Relaxed structures: C4H20B4Cl2P2O6

In C4H20B4Cl2P2O6, every B atom was replaced by Al, Ga or In. Each began in the structure of C4H20B4Cl2P2O6, and the atoms and the lattice relaxed within its symmetry.

C4H20B4Cl2P2O6 (P-1), relaxed in rVV10:
{"group": "P-1", "cell": {"a": 4.842, "b": 9.041, "c": 9.642, "alpha": 69.24, "beta": 86.57, "gamma": 75.32}, "sites": [["B", "2i", 0.1223, 0.6447, 0.456], ["B", "2i", 0.1977, 0.4958, 0.3763], ["C", "2i", 0.1009, 0.6696, 0.897], ["C", "2i", 0.3413, 0.9187, 0.6682], ["Cl", "2i", 0.337, 0.2137, 0.8349], ["H", "2i", 0.0157, 0.3515, 0.9996], ["H", "2i", 0.0192, 0.339, 0.1916], ["H", "2i", 0.0944, 0.0134, 0.1673], ["H", "2i", 0.2194, 0.8986, 0.587], ["H", "2i", 0.308, 0.5804, 0.9137], ["H", "2i", 0.335, 0.873, 0.9566], ["H", "2i", 0.3557, 0.0457, 0.6303], ["H", "2i", 0.3767, 0.7796, 0.3372], ["H", "2i", 0.4462, 0.1657, 0.3178], ["H", "2i", 0.4692, 0.5838, 0.2275], ["O", "2i", 0.0706, 0.3642, 0.4294], ["O", "2i", 0.2344, 0.7784, 0.4158], ["O", "2i", 0.3757, 0.4919, 0.2609], ["P", "2i", 0.1666, 0.8697, 0.8431]]}

C4H20B4Cl2P2O6 (P-1), relaxed in r2SCAN+D3(BJ):
{"group": "P-1", "cell": {"a": 4.819, "b": 8.956, "c": 9.639, "alpha": 68.91, "beta": 86.84, "gamma": 75.99}, "sites": [["B", "2i", 0.1256, 0.6444, 0.4554], ["B", "2i", 0.1988, 0.4928, 0.3786], ["C", "2i", 0.1019, 0.6695, 0.8972], ["C", "2i", 0.3349, 0.921, 0.6679], ["Cl", "2i", 0.3251, 0.2184, 0.8324], ["H", "2i", 0.0125, 0.3533, 0.9996], ["H", "2i", 0.0184, 0.34, 0.1905], ["H", "2i", 0.0929, 0.015, 0.1662], ["H", "2i", 0.2105, 0.9007, 0.5881], ["H", "2i", 0.3078, 0.5811, 0.9136], ["H", "2i", 0.3356, 0.8739, 0.9547], ["H", "2i", 0.3505, 0.0484, 0.6293], ["H", "2i", 0.3832, 0.7772, 0.3361], ["H", "2i", 0.4546, 0.1631, 0.3195], ["H", "2i", 0.4716, 0.5794, 0.2316], ["O", "2i", 0.068, 0.3622, 0.4322], ["O", "2i", 0.2418, 0.7776, 0.4132], ["O", "2i", 0.3766, 0.4882, 0.2648], ["P", "2i", 0.1665, 0.8701, 0.8426]]}

C4H20Al4Cl2P2O6 (P-1), relaxed in r2SCAN+D3(BJ):
{"group": "P-1", "cell": {"a": 5.158, "b": 9.298, "c": 9.401, "alpha": 109.02, "beta": 102.07, "gamma": 95.3}, "sites": [["Al", "2i", 0.1995, 0.9464, 0.3394], ["Al", "2i", 0.3135, 0.1823, 0.5979], ["C", "2i", 0.2455, 0.5867, 0.9284], ["C", "2i", 0.2459, 0.4205, 0.3101], ["Cl", "2i", 0.335, 0.0264, 0.1536], ["H", "2i", 0.0187, 0.6724, 0.3916], ["H", "2i", 0.1165, 0.2454, 0.0165], ["H", "2i", 0.1404, 0.8182, 0.8426], ["H", "2i", 0.1433, 0.4708, 0.9066], ["H", "2i", 0.1665, 0.4302, 0.4113], ["H", "2i", 0.2753, 0.07, 0.7898], ["H", "2i", 0.3066, 0.5339, 0.3047], ["H", "2i", 0.3368, 0.649, 0.0523], ["H", "2i", 0.3931, 0.5734, 0.86], ["H", "2i", 0.4164, 0.3602, 0.3189], ["O", "2i", 0.1624, 0.1325, 0.7485], ["O", "2i", 0.1642, 0.3455, 0.6], ["O", "2i", 0.34, 0.7791, 0.3183], ["P", "2i", 0.0042, 0.6924, 0.8624]]}
